Relaxed structures: SnO2

A uniaxial stress strained SnO2 along [001]. Positive strain is tensile. The atoms and the rest of the lattice relaxed, so that the only stress is the imposed one.

SnO2 (P42/mnm), +1.2% uniaxial strain along [001], relaxed in r2SCAN (VASP):
{"group": "P4_2/mnm", "cell": {"a": 4.746, "c": 3.246}, "sites": [["O", "4f", 0.1937, 0.8063, 0.5], ["Sn", "2a", 0, 0, 0]]}

SnO2 (P42/mnm), +1.2% uniaxial strain along [001], relaxed in PBEsol (Quantum ESPRESSO):
{"group": "P4_2/mnm", "cell": {"a": 4.755, "c": 3.26}, "sites": [["O", "4f", 0.1932, 0.8068, 0.5], ["Sn", "2a", 0, 0, 0]]}

SnO2 (P42/mnm), +1.2% uniaxial strain along [001], relaxed in LDA (VASP):
{"group": "P4_2/mnm", "cell": {"a": 4.709, "c": 3.237}, "sites": [["O", "4f", 0.1935, 0.8065, 0.5], ["Sn", "2a", 0, 0, 0]]}

SnO2 (P42/mnm), +1.2% uniaxial strain along [001], relaxed in mBEEF (VASP):
{"group": "P4_2/mnm", "cell": {"a": 4.752, "c": 3.243}, "sites": [["O", "4f", 0.1936, 0.8064, 0.5], ["Sn", "2a", 0, 0, 0]]}

SnO2 (P42/mnm), +2.4% uniaxial strain along [001], relaxed in r2SCAN (VASP):
{"group": "P4_2/mnm", "cell": {"a": 4.727, "c": 3.285}, "sites": [["O", "4f", 0.1934, 0.8066, 0.5], ["Sn", "2a", 0, 0, 0]]}

SnO2 (P42/mnm), +2.4% uniaxial strain along [001], relaxed in PBEsol (Quantum ESPRESSO):
{"group": "P4_2/mnm", "cell": {"a": 4.734, "c": 3.298}, "sites": [["O", "4f", 0.1928, 0.8072, 0.5], ["Sn", "2a", 0, 0, 0]]}

SnO2 (P42/mnm), +2.4% uniaxial strain along [001], relaxed in LDA (VASP):
{"group": "P4_2/mnm", "cell": {"a": 4.689, "c": 3.275}, "sites": [["O", "4f", 0.193, 0.807, 0.5], ["Sn", "2a", 0, 0, 0]]}

SnO2 (P42/mnm), +2.4% uniaxial strain along [001], relaxed in mBEEF (VASP):
{"group": "P4_2/mnm", "cell": {"a": 4.734, "c": 3.281}, "sites": [["O", "4f", 0.1932, 0.8068, 0.5], ["Sn", "2a", 0, 0, 0]]}

SnO2 (P42/mnm), +3.6% uniaxial strain along [001], relaxed in r2SCAN (VASP):
{"group": "P4_2/mnm", "cell": {"a": 4.708, "c": 3.323}, "sites": [["O", "4f", 0.193, 0.807, 0.5], ["Sn", "2a", 0, 0, 0]]}

SnO2 (P42/mnm), +3.6% uniaxial strain along [001], relaxed in PBEsol (Quantum ESPRESSO):
{"group": "P4_2/mnm", "cell": {"a": 4.714, "c": 3.337}, "sites": [["O", "4f", 0.1924, 0.8076, 0.5], ["Sn", "2a", 0, 0, 0]]}

SnO2 (P42/mnm), +3.6% uniaxial strain along [001], relaxed in LDA (VASP):
{"group": "P4_2/mnm", "cell": {"a": 4.669, "c": 3.314}, "sites": [["O", "4f", 0.1926, 0.8074, 0.5], ["Sn", "2a", 0, 0, 0]]}

SnO2 (P42/mnm), +3.6% uniaxial strain along [001], relaxed in mBEEF (VASP):
{"group": "P4_2/mnm", "cell": {"a": 4.72, "c": 3.32}, "sites": [["O", "4f", 0.1928, 0.8072, 0.5], ["Sn", "2a", 0, 0, 0]]}

SnO2 (P42/mnm), +3.6% uniaxial strain along [001], other dimensions held, relaxed in r2SCAN (VASP):
{"group": "P4_2/mnm", "cell": {"a": 4.766, "c": 3.323}, "sites": [["O", "4f", 0.1929, 0.8071, 0.5], ["Sn", "2a", 0, 0, 0]]}

SnO2 (P42/mnm), +3.6% uniaxial strain along [001], other dimensions held, relaxed in PBEsol (Quantum ESPRESSO):
{"group": "P4_2/mnm", "cell": {"a": 4.775, "c": 3.337}, "sites": [["O", "4f", 0.1923, 0.8077, 0.5], ["Sn", "2a", 0, 0, 0]]}

SnO2 (P42/mnm), +3.6% uniaxial strain along [001], other dimensions held, relaxed in LDA (VASP):
{"group": "P4_2/mnm", "cell": {"a": 4.73, "c": 3.314}, "sites": [["O", "4f", 0.1926, 0.8074, 0.5], ["Sn", "2a", 0, 0, 0]]}

SnO2 (P42/mnm), +3.6% uniaxial strain along [001], other dimensions held, relaxed in mBEEF (VASP):
{"group": "P4_2/mnm", "cell": {"a": 4.77, "c": 3.32}, "sites": [["O", "4f", 0.1927, 0.8073, 0.5], ["Sn", "2a", 0, 0, 0]]}
